Relaxed structures: Sc8Ta

One point defect at a time was put into Sc8Ta: Sc vacancy (next to 11 Sc and 1 Ta); Sc interstitial; H interstitial. The perfect cell has 27 atoms. Its lattice was held, and the atoms relaxed.

A neutral Sc vacancy (next to 11 Sc and 1 Ta) in Sc8Ta (I4/mmm), 27-atom cell, relaxed in r2SCAN:
{"group": "Imm2", "cell": {"a": 9.683, "b": 13.713, "c": 9.683}, "sites": [["Sc", "2a", 0, 0, 0.3394], ["Sc", "4c", 0.1536, 0.5, 0.1456], ["Sc", "4c", 0.1547, 0.5, 0.8408], ["Sc", "4c", 0.1722, 0.5, 0.5051], ["Sc", "4d", 0, 0.3295, 0.6839], ["Sc", "4d", 0, 0.3378, 0.3145], ["Sc", "8e", 0.1554, 0.1516, 0.8399], ["Sc", "8e", 0.1566, 0.165, 0.1615], ["Sc", "8e", 0.1836, 0.1756, 0.4939], ["Ta", "2a", 0, 0, 0.0286], ["Ta", "4d", 0, 0.3246, 0.9973]]}

A neutral Sc vacancy (next to 11 Sc and 1 Ta) in Sc8Ta (I4/mmm), 27-atom cell, relaxed in PBEsol:
{"group": "Imm2", "cell": {"a": 9.507, "b": 13.455, "c": 9.507}, "sites": [["Sc", "2a", 0, 0, 0.3344], ["Sc", "4c", 0.1546, 0.5, 0.1489], ["Sc", "4c", 0.1555, 0.5, 0.8401], ["Sc", "4c", 0.1725, 0.5, 0.5053], ["Sc", "4d", 0, 0.331, 0.6808], ["Sc", "4d", 0, 0.3369, 0.3182], ["Sc", "8e", 0.1566, 0.155, 0.8397], ["Sc", "8e", 0.1576, 0.1664, 0.1615], ["Sc", "8e", 0.1811, 0.1731, 0.4944], ["Ta", "2a", 0, 0, 0.0248], ["Ta", "4d", 0, 0.3267, 0.9977]]}

A neutral Sc interstitial in Sc8Ta (I4/mmm), 27-atom cell, relaxed in r2SCAN:
{"group": "Fmm2", "cell": {"a": 13.694, "b": 13.713, "c": 13.694}, "sites": [["Sc", "4a", 0, 0, 0.0238], ["Sc", "4a", 0, 0, 0.3136], ["Sc", "4a", 0, 0, 0.8264], ["Sc", "8c", 0, 0.1653, 0.4993], ["Sc", "8c", 0, 0.1966, 0.8277], ["Sc", "8d", 0.1616, 0, 0.1619], ["Sc", "8d", 0.1623, 0, 0.4952], ["Sc", "8d", 0.1906, 0, 0.8304], ["Sc", "16e", 0.1484, 0.1584, 0.6645], ["Sc", "16e", 0.1571, 0.1653, 0.9966], ["Sc", "16e", 0.1639, 0.1658, 0.3182], ["Ta", "4a", 0, 0, 0.6307], ["Ta", "8c", 0, 0.1645, 0.1627]]}

A neutral Sc interstitial in Sc8Ta (I4/mmm), 27-atom cell, relaxed in PBEsol:
{"group": "Fmm2", "cell": {"a": 13.445, "b": 13.455, "c": 13.445}, "sites": [["Sc", "4a", 0, 0, 0.0219], ["Sc", "4a", 0, 0, 0.314], ["Sc", "4a", 0, 0, 0.8227], ["Sc", "8c", 0, 0.1658, 0.499], ["Sc", "8c", 0, 0.1971, 0.8281], ["Sc", "8d", 0.1621, 0, 0.1611], ["Sc", "8d", 0.1642, 0, 0.4954], ["Sc", "8d", 0.1915, 0, 0.8313], ["Sc", "16e", 0.1498, 0.1593, 0.6648], ["Sc", "16e", 0.1582, 0.1659, 0.9972], ["Sc", "16e", 0.1646, 0.1658, 0.3191], ["Ta", "4a", 0, 0, 0.6296], ["Ta", "8c", 0, 0.1645, 0.162]]}

A neutral H interstitial in Sc8Ta (I4/mmm), 27-atom cell, relaxed in r2SCAN:
{"group": "Imm2", "cell": {"a": 9.683, "b": 13.713, "c": 9.683}, "sites": [["H", "2a", 0, 0, 0.335], ["Sc", "2b", 0, 0.5, 0.3225], ["Sc", "2b", 0, 0.5, 0.6774], ["Sc", "4c", 0.1575, 0, 0.8429], ["Sc", "4c", 0.1579, 0, 0.1579], ["Sc", "4c", 0.178, 0, 0.4988], ["Sc", "4d", 0, 0.1666, 0.3233], ["Sc", "4d", 0, 0.1669, 0.6777], ["Sc", "8e", 0.157, 0.3335, 0.1572], ["Sc", "8e", 0.1576, 0.3331, 0.8429], ["Sc", "8e", 0.1774, 0.3338, 0.4999], ["Ta", "2b", 0, 0.5, 0.9999], ["Ta", "4d", 0, 0.1659, 0.0011]]}

A neutral H interstitial in Sc8Ta (I4/mmm), 27-atom cell, relaxed in PBEsol:
{"group": "Imm2", "cell": {"a": 9.507, "b": 13.455, "c": 9.507}, "sites": [["H", "2a", 0, 0, 0.3352], ["Sc", "2b", 0, 0.5, 0.3236], ["Sc", "2b", 0, 0.5, 0.676], ["Sc", "4c", 0.1583, 0, 0.8423], ["Sc", "4c", 0.1588, 0, 0.1585], ["Sc", "4c", 0.1764, 0, 0.4987], ["Sc", "4d", 0, 0.1667, 0.6765], ["Sc", "4d", 0, 0.1667, 0.3246], ["Sc", "8e", 0.1577, 0.3336, 0.1579], ["Sc", "8e", 0.1581, 0.333, 0.8423], ["Sc", "8e", 0.1763, 0.3337, 0.4999], ["Ta", "2b", 0, 0.5, 0.0001], ["Ta", "4d", 0, 0.1662, 0.0007]]}
